Relaxed structures: In3Ga2AlN6

The amount of C in In3Ga2AlN6 was varied, by putting it in place of one N atom (site 6 of 6) in cells of 36, 24 and 12 atoms. In each cell the atoms and the lattice relaxed.

C substituting for N (site 6 of 6) in In3Ga2AlN6 (Cm), 5.56% C, spin-polarized, relaxed in PBEsol (VASP):
36
Lattice="-6.1399 5.0195 0.0392 6.1399 5.0195 -0.0392 2.0731 0 -7.7373" pbc="T T T"
In 5.435 3.346 -7.365
In -0.719 5.014 -7.289
In 5.421 6.699 -7.329
In 2.442 8.366 -6.877
In 2.471 1.67 -6.819
In 2.471 5.023 -6.819
N 3.64 3.346 -6.208
N -2.528 5.008 -6.181
N 3.612 6.704 -6.22
N 0.659 1.7 -5.673
N 0.659 4.993 -5.673
C 0.65 8.366 -5.635
Ga 6.655 5.044 -4.691
Ga 0.516 6.668 -4.652
Ga 0.535 3.346 -4.645
Ga 3.952 3.346 -4.275
Ga -2.22 5.011 -4.251
Ga 3.92 6.701 -4.291
N -1.222 3.346 -3.675
N 4.901 5.047 -3.708
N -1.239 6.665 -3.668
N 2.125 3.346 -3.511
N -4.026 5.032 -3.471
N 2.114 6.68 -3.51
In 1.915 1.677 -2.226
In 1.915 5.015 -2.226
In 1.917 8.366 -2.248
Al -0.928 3.346 -1.769
Al 5.216 5.03 -1.818
Al -0.924 6.682 -1.779
N -0.039 1.678 -1.255
N -0.039 5.015 -1.255
N -0.041 8.366 -1.307
N 3.574 5.032 -0.887
N -2.573 3.346 -0.847
N -2.566 6.681 -0.847

C substituting for N (site 6 of 6) in In3Ga2AlN6 (Cm), 8.33% C, spin-polarized, relaxed in PBEsol (VASP):
24
Lattice="-6.1292 1.6719 0.0431 0.0034 6.7002 -0.0022 2.077 3.3536 -7.7625" pbc="T T T"
In -0.692 5.023 -7.349
In -0.703 8.38 -7.309
In -3.672 6.708 -6.836
In -3.656 10.055 -6.803
N -2.494 5.039 -6.195
N -2.51 8.378 -6.193
C 0.653 5.018 -5.668
N 0.666 8.374 -5.684
Ga 0.521 3.337 -4.665
Ga 0.527 6.708 -4.667
Ga -2.186 5.028 -4.259
Ga -2.211 8.373 -4.258
N -1.233 3.336 -3.675
N -1.229 6.714 -3.678
N -4.003 5.015 -3.485
N -4.013 8.38 -3.472
In -4.21 3.353 -2.197
In -4.22 6.693 -2.21
Al -0.921 3.35 -1.78
Al -0.92 6.702 -1.783
N -0.031 1.676 -1.29
N -0.039 5.026 -1.265
N -2.568 6.686 -0.86
N -2.562 3.36 -0.846

C substituting for N (site 6 of 6) in In3Ga2AlN6 (Cm), 16.7% C, relaxed in PBEsol (VASP):
12
Lattice="0 -3.3467 0 -6.1345 1.6734 0.0597 2.0968 0 -7.8248" pbc="T T T"
In -0.672 -1.673 -7.393
In -3.649 0 -6.864
N -2.473 -1.673 -6.234
C 0.679 -1.673 -5.721
Ga 0.512 0 -4.672
Ga -2.196 -1.673 -4.287
N -1.239 0 -3.682
N -4.004 -1.673 -3.489
In -4.219 0 -2.21
Al -0.921 0 -1.789
N -0.024 -1.673 -1.293
N -2.571 0 -0.863
